Relaxed structures: Ta4WCr

Films of Ta4WCr with (110) faces were cut to different thicknesses. Each has the bulk's composition, and bare surfaces. The in-plane lattice was held at the bulk's, and all atoms relaxed.

The (110) surface of Ta4WCr (P4/mmm), 4.5 Å film, relaxed in r2SCAN:
12
Lattice="9.7633 0 0 0 4.5111 0 0 0 15.2406" pbc="T T F"
Ta 1.539 0 6.556
Ta 8.224 0 6.556
W 0 2.256 6.556
Ta 3.419 2.256 6.637
Ta 6.344 2.256 6.637
Cr 4.882 0 6.657
Ta 3.419 0 8.603
Ta 6.344 0 8.603
Cr 4.882 2.256 8.584
W 0 0 8.685
Ta 1.539 2.256 8.685
Ta 8.224 2.256 8.685

The (110) surface of Ta4WCr (P4/mmm), 4.5 Å film, relaxed in PBEsol:
12
Lattice="9.6958 0 0 0 4.4813 0 0 0 15.2406" pbc="T T F"
Ta 1.563 0 6.546
Ta 8.133 0 6.546
W 0 2.241 6.59
Ta 3.368 2.241 6.62
Ta 6.328 2.241 6.62
Cr 4.848 0 6.696
Cr 4.848 2.241 8.544
Ta 3.368 0 8.62
Ta 6.328 0 8.62
W 0 0 8.651
Ta 1.563 2.241 8.695
Ta 8.133 2.241 8.695

The (110) surface of Ta4WCr (P4/mmm), 6.7 Å film, relaxed in r2SCAN:
18
Lattice="9.7633 0 0 0 4.5111 0 0 0 17.4813" pbc="T T F"
Ta 1.563 0 6.507
Ta 8.201 0 6.507
W 0 2.256 6.514
Ta 3.421 2.256 6.58
Ta 6.343 2.256 6.58
Cr 4.882 0 6.652
W 0 0 8.741
Ta 3.362 0 8.741
Ta 6.401 0 8.741
Ta 1.595 2.256 8.741
Cr 4.882 2.256 8.741
Ta 8.169 2.256 8.741
Cr 4.882 0 10.829
Ta 3.421 2.256 10.902
Ta 6.343 2.256 10.902
Ta 1.563 0 10.975
Ta 8.201 0 10.975
W 0 2.256 10.968

The (110) surface of Ta4WCr (P4/mmm), 6.7 Å film, relaxed in PBEsol:
18
Lattice="9.6958 0 0 0 4.4813 0 0 0 17.4813" pbc="T T F"
Ta 1.571 0 6.514
Ta 8.125 0 6.514
W 0 2.241 6.536
Ta 3.386 2.241 6.578
Ta 6.31 2.241 6.578
Cr 4.848 0 6.681
W 0 0 8.741
Ta 3.332 0 8.741
Ta 6.364 0 8.741
Ta 1.591 2.241 8.741
Cr 4.848 2.241 8.741
Ta 8.105 2.241 8.741
Cr 4.848 0 10.8
W 0 2.241 10.946
Ta 3.386 2.241 10.903
Ta 6.31 2.241 10.903
Ta 1.571 0 10.968
Ta 8.125 0 10.968

The (110) surface of Ta4WCr (P4/mmm), 9.0 Å film, relaxed in r2SCAN:
24
Lattice="9.7633 0 0 0 4.5111 0 0 0 19.7219" pbc="T T F"
Ta 1.558 0 6.529
Ta 8.205 0 6.529
W 0 2.256 6.51
Ta 3.423 2.256 6.623
Ta 6.34 2.256 6.623
Cr 4.882 0 6.69
W 0 0 8.718
Ta 3.368 0 8.736
Ta 6.395 0 8.736
Ta 1.594 2.256 8.715
Cr 4.882 2.256 8.736
Ta 8.169 2.256 8.715
Ta 1.594 0 11.007
Cr 4.882 0 10.986
Ta 8.169 0 11.007
W 0 2.256 11.004
Ta 3.368 2.256 10.986
Ta 6.395 2.256 10.986
Cr 4.882 2.256 13.032
Ta 3.423 0 13.099
Ta 6.34 0 13.099
W 0 0 13.212
Ta 1.558 2.256 13.193
Ta 8.205 2.256 13.193

The (110) surface of Ta4WCr (P4/mmm), 9.0 Å film, relaxed in PBEsol:
24
Lattice="9.6958 0 0 0 4.4813 0 0 0 19.7219" pbc="T T F"
Ta 1.561 0 6.545
Ta 8.135 0 6.545
W 0 2.241 6.538
Ta 3.388 2.241 6.632
Ta 6.308 2.241 6.632
Cr 4.848 0 6.728
W 0 0 8.725
Ta 3.339 0 8.745
Ta 6.357 0 8.745
Ta 1.59 2.241 8.724
Cr 4.848 2.241 8.74
Ta 8.105 2.241 8.724
Ta 1.59 0 10.998
Cr 4.848 0 10.982
Ta 8.105 0 10.998
W 0 2.241 10.997
Ta 3.339 2.241 10.977
Ta 6.357 2.241 10.977
Cr 4.848 2.241 12.994
Ta 3.388 0 13.09
Ta 6.308 0 13.09
W 0 0 13.184
Ta 1.561 2.241 13.177
Ta 8.135 2.241 13.177
